Relaxed structures: Rb2LiHgF6

In Rb2LiHgF6, a fraction x of the Rb atoms was replaced by K. Every composition used one cell of 10 atoms with 2 of these sites, and the atoms and the lattice relaxed.

Rb2LiHgF6 (Fm-3m), relaxed in r2SCAN (VASP):
{"group": "Fm-3m", "cell": {"a": 8.46}, "sites": [["F", "24e", 0, 0, 0.2408], ["Hg", "4b", 0, 0, 0.5], ["Li", "4a", 0, 0, 0], ["Rb", "8c", 0.25, 0.25, 0.25]]}

Rb2LiHgF6 (Fm-3m), relaxed in r2SCAN-L (VASP):
{"group": "Fm-3m", "cell": {"a": 8.461}, "sites": [["F", "24e", 0, 0, 0.2393], ["Hg", "4b", 0, 0, 0.5], ["Li", "4a", 0, 0, 0], ["Rb", "8c", 0.25, 0.25, 0.25]]}

Rb2LiHgF6 (Fm-3m), relaxed in LDA (SIESTA):
{"group": "Fm-3m", "cell": {"a": 8.262}, "sites": [["F", "24e", 0, 0, 0.2381], ["Hg", "4b", 0, 0, 0.5], ["Li", "4a", 0, 0, 0], ["Rb", "8c", 0.25, 0.25, 0.25]]}

KRbLiHgF6 (F-43m), relaxed in r2SCAN (VASP):
{"group": "F-43m", "cell": {"a": 8.392}, "sites": [["F", "24f", 0, 0, 0.2397], ["Hg", "4b", 0, 0, 0.5], ["K", "4d", 0.25, 0.25, 0.75], ["Li", "4a", 0, 0, 0], ["Rb", "4c", 0.25, 0.25, 0.25]]}

KRbLiHgF6 (F-43m), relaxed in r2SCAN-L (VASP):
{"group": "F-43m", "cell": {"a": 8.397}, "sites": [["F", "24f", 0, 0, 0.2384], ["Hg", "4b", 0, 0, 0.5], ["K", "4d", 0.25, 0.25, 0.75], ["Li", "4a", 0, 0, 0], ["Rb", "4c", 0.25, 0.25, 0.25]]}

KRbLiHgF6 (F-43m), relaxed in LDA (SIESTA):
{"group": "F-43m", "cell": {"a": 8.204}, "sites": [["F", "24f", 0, 0, 0.2372], ["Hg", "4b", 0, 0, 0.5], ["K", "4d", 0.25, 0.25, 0.75], ["Li", "4a", 0, 0, 0], ["Rb", "4c", 0.25, 0.25, 0.25]]}

K2LiHgF6 (Fm-3m), unstable to distortion according to a learned potential, relaxed in r2SCAN (VASP):
{"group": "Fm-3m", "cell": {"a": 8.318}, "sites": [["F", "24e", 0, 0, 0.2386], ["Hg", "4b", 0, 0, 0.5], ["K", "8c", 0.25, 0.25, 0.25], ["Li", "4a", 0, 0, 0]]}

K2LiHgF6 (Fm-3m), unstable to distortion according to a learned potential, relaxed in r2SCAN-L (VASP):
{"group": "Fm-3m", "cell": {"a": 8.33}, "sites": [["F", "24e", 0, 0, 0.2375], ["Hg", "4b", 0, 0, 0.5], ["K", "8c", 0.25, 0.25, 0.25], ["Li", "4a", 0, 0, 0]]}

K2LiHgF6 (Fm-3m), unstable to distortion according to a learned potential, relaxed in LDA (SIESTA):
{"group": "Fm-3m", "cell": {"a": 8.137}, "sites": [["F", "24e", 0, 0, 0.2363], ["Hg", "4b", 0, 0, 0.5], ["K", "8c", 0.25, 0.25, 0.25], ["Li", "4a", 0, 0, 0]]}
